Relaxed structures: BaSi2

The amount of Sc in BaSi2 was varied, by putting it in place of one Ba atom in cells of 27, 18 and 12 atoms. In each cell the atoms and the lattice relaxed.

BaSi2 (P-3m1), relaxed in N12 (VASP):
{"group": "P-3m1", "cell": {"a": 3.992, "c": 5.026}, "sites": [["Ba", "1a", 0, 0, 0], ["Si", "2d", "1/3", "2/3", 0.5304]]}

BaSi2 (P-3m1), relaxed in HISS (our DFT code):
{"group": "P-3m1", "cell": {"a": 4.03, "c": 5.401}, "sites": [["Ba", "1a", 0, 0, 0], ["Si", "2d", "1/3", "2/3", 0.568]]}

Sc substituting for Ba in BaSi2 (P-3m1), 11.1% Sc, relaxed in r2SCAN (our DFT code):
{"group": "R-3m", "cell": {"a": 12.099, "c": 15.786}, "sites": [["Ba", "6c", 0, 0, 0.3383], ["Ba", "18f", 0, 0.3324, 0], ["Sc", "3a", 0, 0, 0], ["Si", "18h", 0.1044, 0.5522, 0.1518], ["Si", "18h", 0.1046, 0.2092, 0.1355], ["Si", "18h", 0.1106, 0.2213, 0.8127]]}

Sc substituting for Ba in BaSi2 (P-3m1), 11.1% Sc, relaxed in PBEsol (our DFT code):
{"group": "R-3m", "cell": {"a": 12.034, "c": 15.317}, "sites": [["Ba", "6c", 0, 0, 0.3378], ["Ba", "18f", 0, 0.3332, 0], ["Sc", "3a", 0, 0, 0], ["Si", "18h", 0.1045, 0.5522, 0.1531], ["Si", "18h", 0.105, 0.2101, 0.1358], ["Si", "18h", 0.1108, 0.2216, 0.8137]]}

Sc substituting for Ba in BaSi2 (P-3m1), 11.1% Sc, relaxed in N12 (VASP):
{"group": "R-3m", "cell": {"a": 11.897, "c": 14.784}, "sites": [["Ba", "6c", 0, 0, 0.3346], ["Ba", "18f", 0, 0.3348, 0], ["Sc", "3a", 0, 0, 0], ["Si", "18h", 0.1062, 0.5531, 0.16], ["Si", "18h", 0.1066, 0.2132, 0.1413], ["Si", "18h", 0.111, 0.222, 0.822]]}

Sc substituting for Ba in BaSi2 (P-3m1), 11.1% Sc, relaxed in r2SCAN+SOC (our DFT code):
{"group": "R-3m", "cell": {"a": 12.1, "c": 15.795}, "sites": [["Ba", "6c", 0, 0, 0.3384], ["Ba", "18f", 0, 0.3323, 0], ["Sc", "3a", 0, 0, 0], ["Si", "18h", 0.1044, 0.5522, 0.1517], ["Si", "18h", 0.1046, 0.2092, 0.1355], ["Si", "18h", 0.1106, 0.2213, 0.8127]]}

Sc substituting for Ba in BaSi2 (P-3m1), 11.1% Sc, relaxed in HSE06 (our DFT code):
{"group": "R-3m", "cell": {"a": 12.059, "c": 15.751}, "sites": [["Ba", "6c", 0, 0, 0.339], ["Ba", "18f", 0, 0.3319, 0], ["Sc", "3a", 0, 0, 0], ["Si", "18h", 0.1038, 0.5519, 0.1511], ["Si", "18h", 0.1044, 0.2089, 0.1349], ["Si", "18h", 0.1107, 0.2215, 0.8116]]}

Sc substituting for Ba in BaSi2 (P-3m1), 11.1% Sc, relaxed in HISS (our DFT code):
{"group": "R-3m", "cell": {"a": 12.006, "c": 15.831}, "sites": [["Ba", "6c", 0, 0, 0.3394], ["Ba", "18f", 0, 0.3317, 0], ["Sc", "3a", 0, 0, 0], ["Si", "18h", 0.1037, 0.5519, 0.1511], ["Si", "18h", 0.1046, 0.2091, 0.1353], ["Si", "18h", 0.1108, 0.2215, 0.8113]]}

Sc substituting for Ba in BaSi2 (P-3m1), 16.7% Sc, relaxed in r2SCAN (our DFT code):
{"group": "P-31m", "cell": {"a": 6.97, "c": 10.371}, "sites": [["Ba", "1b", 0, 0, 0.5], ["Ba", "2c", "1/3", "2/3", 0], ["Ba", "2d", "1/3", "2/3", 0.5], ["Sc", "1a", 0, 0, 0], ["Si", "6k", 0, 0.3151, 0.2051], ["Si", "6k", 0, 0.3427, 0.726]]}

Sc substituting for Ba in BaSi2 (P-3m1), 16.7% Sc, relaxed in PBEsol (our DFT code):
{"group": "P-31m", "cell": {"a": 6.94, "c": 10.042}, "sites": [["Ba", "1b", 0, 0, 0.5], ["Ba", "2c", "1/3", "2/3", 0], ["Ba", "2d", "1/3", "2/3", 0.5], ["Sc", "1a", 0, 0, 0], ["Si", "6k", 0, 0.3145, 0.2061], ["Si", "6k", 0, 0.3445, 0.7275]]}

Sc substituting for Ba in BaSi2 (P-3m1), 16.7% Sc, relaxed in N12 (VASP):
{"group": "P-31m", "cell": {"a": 6.865, "c": 9.661}, "sites": [["Ba", "1b", 0, 0, 0.5], ["Ba", "2c", "1/3", "2/3", 0], ["Ba", "2d", "1/3", "2/3", 0.5], ["Sc", "1a", 0, 0, 0], ["Si", "6k", 0, 0.3156, 0.215], ["Si", "6k", 0, 0.3443, 0.7382]]}

Sc substituting for Ba in BaSi2 (P-3m1), 16.7% Sc, relaxed in r2SCAN+SOC (our DFT code):
{"group": "P-31m", "cell": {"a": 6.971, "c": 10.371}, "sites": [["Ba", "1b", 0, 0, 0.5], ["Ba", "2c", "1/3", "2/3", 0], ["Ba", "2d", "1/3", "2/3", 0.5], ["Sc", "1a", 0, 0, 0], ["Si", "6k", 0, 0.3151, 0.2051], ["Si", "6k", 0, 0.3427, 0.726]]}

Sc substituting for Ba in BaSi2 (P-3m1), 16.7% Sc, relaxed in HSE06 (our DFT code):
{"group": "P-31m", "cell": {"a": 6.945, "c": 10.346}, "sites": [["Ba", "1b", 0, 0, 0.5], ["Ba", "2c", "1/3", "2/3", 0], ["Ba", "2d", "1/3", "2/3", 0.5], ["Sc", "1a", 0, 0, 0], ["Si", "6k", 0, 0.3148, 0.7965], ["Si", "6k", 0, 0.3434, 0.275]]}

Sc substituting for Ba in BaSi2 (P-3m1), 16.7% Sc, relaxed in HISS (our DFT code):
{"group": "P-31m", "cell": {"a": 6.916, "c": 10.4}, "sites": [["Ba", "1b", 0, 0, 0.5], ["Ba", "2c", "1/3", "2/3", 0], ["Ba", "2d", "1/3", "2/3", 0.5], ["Sc", "1a", 0, 0, 0], ["Si", "6k", 0, 0.3153, 0.7964], ["Si", "6k", 0, 0.3428, 0.275]]}

Sc substituting for Ba in BaSi2 (P-3m1), 25% Sc, relaxed in r2SCAN (our DFT code):
{"group": "C2/m", "cell": {"a": 10.241, "b": 8.026, "c": 8.555, "beta": 125.89}, "sites": [["Ba", "2b", 0, 0.5, 0], ["Ba", "4f", 0.25, 0.25, 0.5], ["Sc", "2a", 0, 0, 0], ["Si", "4i", 0.1118, 0, 0.6677], ["Si", "4i", 0.1131, 0.5, 0.6827], ["Si", "8j", 0.1252, 0.2362, 0.8445]]}

Sc substituting for Ba in BaSi2 (P-3m1), 25% Sc, relaxed in PBEsol (our DFT code):
{"group": "C2/m", "cell": {"a": 9.931, "b": 8.006, "c": 8.423, "beta": 125.16}, "sites": [["Ba", "2b", 0, 0.5, 0], ["Ba", "4f", 0.25, 0.25, 0.5], ["Sc", "2a", 0, 0, 0], ["Si", "4i", 0.1101, 0, 0.668], ["Si", "4i", 0.1139, 0.5, 0.6821], ["Si", "8j", 0.125, 0.2374, 0.8435]]}

Sc substituting for Ba in BaSi2 (P-3m1), 25% Sc, relaxed in LDA (VASP):
{"group": "C2/m", "cell": {"a": 9.853, "b": 7.964, "c": 8.371, "beta": 125.08}, "sites": [["Ba", "2b", 0, 0.5, 0], ["Ba", "4f", 0.25, 0.25, 0.5], ["Sc", "2a", 0, 0, 0], ["Si", "4i", 0.1104, 0, 0.668], ["Si", "4i", 0.1145, 0.5, 0.6822], ["Si", "8j", 0.1245, 0.2374, 0.8435]]}

Sc substituting for Ba in BaSi2 (P-3m1), 25% Sc, relaxed in N12 (VASP):
{"group": "C2/m", "cell": {"a": 9.549, "b": 7.962, "c": 8.219, "beta": 124.36}, "sites": [["Ba", "2b", 0, 0.5, 0], ["Ba", "4f", 0.25, 0.25, 0.5], ["Sc", "2a", 0, 0, 0], ["Si", "4i", 0.0966, 0, 0.6703], ["Si", "4i", 0.111, 0.5, 0.6802], ["Si", "8j", 0.1324, 0.2415, 0.8411]]}

Sc substituting for Ba in BaSi2 (P-3m1), 25% Sc, relaxed in r2SCAN+SOC (our DFT code):
{"group": "C2/m", "cell": {"a": 10.237, "b": 8.026, "c": 8.555, "beta": 125.88}, "sites": [["Ba", "2b", 0, 0.5, 0], ["Ba", "4f", 0.25, 0.25, 0.5], ["Sc", "2a", 0, 0, 0], ["Si", "4i", 0.1118, 0, 0.6677], ["Si", "4i", 0.1131, 0.5, 0.6827], ["Si", "8j", 0.1252, 0.2362, 0.8445]]}

Sc substituting for Ba in BaSi2 (P-3m1), 25% Sc, relaxed in HSE06 (our DFT code):
{"group": "C2/m", "cell": {"a": 10.199, "b": 7.99, "c": 8.533, "beta": 125.95}, "sites": [["Ba", "2b", 0, 0.5, 0], ["Ba", "4f", 0.25, 0.25, 0.5], ["Sc", "2a", 0, 0, 0], ["Si", "4i", 0.1132, 0.5, 0.6835], ["Si", "4i", 0.1137, 0, 0.6671], ["Si", "8j", 0.1243, 0.2355, 0.8446]]}

Sc substituting for Ba in BaSi2 (P-3m1), 25% Sc, relaxed in HISS (our DFT code):
{"group": "C2/m", "cell": {"a": 10.247, "b": 7.95, "c": 8.53, "beta": 126.2}, "sites": [["Ba", "2b", 0, 0.5, 0], ["Ba", "4f", 0.25, 0.25, 0.5], ["Sc", "2a", 0, 0, 0], ["Si", "4i", 0.1119, 0.5, 0.6831], ["Si", "4i", 0.1143, 0, 0.6668], ["Si", "8j", 0.1245, 0.2352, 0.8447]]}
